Relaxed structures: LiCdPO4

In strained LiCdPO4, one Cd atom in 5 was replaced by Ag, Hg or Tl. All runs used one cell of 35 atoms, in which the atoms and the lattice normal to the strained plane relaxed.

LiCdPO4 (C2), under +1.6% of biaxial strain in the (110) plane, relaxed in PBE (VASP):
{"group": "C2", "cell": {"a": 7.002, "b": 7.728, "c": 5.033, "beta": 134.07}, "sites": [["Cd", "2a", 0, 0.9965, 0], ["Li", "2a", 0, 0.4995, 0], ["O", "4c", 0.1587, 0.6363, 0.8544], ["O", "4c", 0.1999, 0.8655, 0.5353], ["P", "2b", 0, 0.7504, 0.5]]}

Ag substituting for Cd in LiCdPO4 (C2), under +1.6% of biaxial strain in the (110) plane, 1 in 5, spin-polarized, relaxed in PBE (VASP):
{"group": "C2", "cell": {"a": 15.81, "b": 7.728, "c": 11.055, "beta": 133.68}, "sites": [["Ag", "2a", 0, 0.0392, 0], ["Cd", "4c", 0.0985, 0.5024, 0.8005], ["Cd", "4c", 0.2017, 0.007, 0.5999], ["Li", "2a", 0, 0.503, 0], ["Li", "4c", 0.098, 0.9998, 0.7993], ["Li", "4c", 0.1975, 0.4949, 0.5968], ["O", "4c", 0.0081, 0.8705, 0.8323], ["O", "4c", 0.0267, 0.1335, 0.4137], ["O", "4c", 0.0729, 0.6362, 0.3845], ["O", "4c", 0.0907, 0.3568, 0.9686], ["O", "4c", 0.1094, 0.3622, 0.6354], ["O", "4c", 0.1244, 0.6347, 0.2108], ["O", "4c", 0.1813, 0.1251, 0.1922], ["O", "4c", 0.1898, 0.8625, 0.7642], ["O", "4c", 0.212, 0.861, 0.4363], ["O", "4c", 0.2283, 0.1351, 0.0119], ["P", "2b", 0, 0.2481, 0.5], ["P", "4c", 0.0994, 0.7528, 0.2978], ["P", "4c", 0.2028, 0.2455, 0.1015]]}

Hg substituting for Cd in LiCdPO4 (C2), under +1.6% of biaxial strain in the (110) plane, 1 in 5, relaxed in PBE (VASP):
{"group": "C2", "cell": {"a": 15.809, "b": 7.728, "c": 11.147, "beta": 133.84}, "sites": [["Cd", "4c", 0.0999, 0.5042, 0.7996], ["Cd", "4c", 0.1996, 0.0022, 0.5996], ["Hg", "2a", 0, 0.0039, 0], ["Li", "2a", 0, 0.5008, 0], ["Li", "4c", 0.0997, 0.0026, 0.8001], ["Li", "4c", 0.2002, 0.4981, 0.6003], ["O", "4c", 0.0122, 0.8581, 0.8328], ["O", "4c", 0.0261, 0.1348, 0.4136], ["O", "4c", 0.0756, 0.6315, 0.3893], ["O", "4c", 0.0913, 0.3664, 0.9669], ["O", "4c", 0.11, 0.3636, 0.6348], ["O", "4c", 0.1259, 0.6325, 0.2144], ["O", "4c", 0.1778, 0.1401, 0.1927], ["O", "4c", 0.1887, 0.8663, 0.7654], ["O", "4c", 0.209, 0.8636, 0.4334], ["O", "4c", 0.2256, 0.1347, 0.0144], ["P", "2b", 0, 0.2497, 0.5], ["P", "4c", 0.1001, 0.7469, 0.3013], ["P", "4c", 0.201, 0.2523, 0.101]]}

Tl substituting for Cd in LiCdPO4 (C2), under +1.6% of biaxial strain in the (110) plane, 1 in 5, spin-polarized, relaxed in PBE (VASP):
{"group": "C2", "cell": {"a": 15.935, "b": 7.728, "c": 11.241, "beta": 134.24}, "sites": [["Cd", "4c", 0.1, 0.5021, 0.8003], ["Cd", "4c", 0.2001, 0.0019, 0.5999], ["Li", "2a", 0, 0.5001, 0], ["Li", "4c", 0.0994, 0.0069, 0.8], ["Li", "4c", 0.2003, 0.4938, 0.6008], ["O", "4c", 0.0159, 0.8482, 0.8294], ["O", "4c", 0.0268, 0.1356, 0.4151], ["O", "4c", 0.0783, 0.6221, 0.3924], ["O", "4c", 0.0921, 0.3664, 0.9685], ["O", "4c", 0.1099, 0.3631, 0.636], ["O", "4c", 0.1247, 0.6322, 0.2149], ["O", "4c", 0.1862, 0.1508, 0.2041], ["O", "4c", 0.1874, 0.8772, 0.7666], ["O", "4c", 0.2061, 0.8626, 0.4321], ["O", "4c", 0.2271, 0.1363, 0.0195], ["P", "2b", 0, 0.2497, 0.5], ["P", "4c", 0.0991, 0.7417, 0.3034], ["P", "4c", 0.2046, 0.2578, 0.1057], ["Tl", "2a", 0, 0.0026, 0]]}
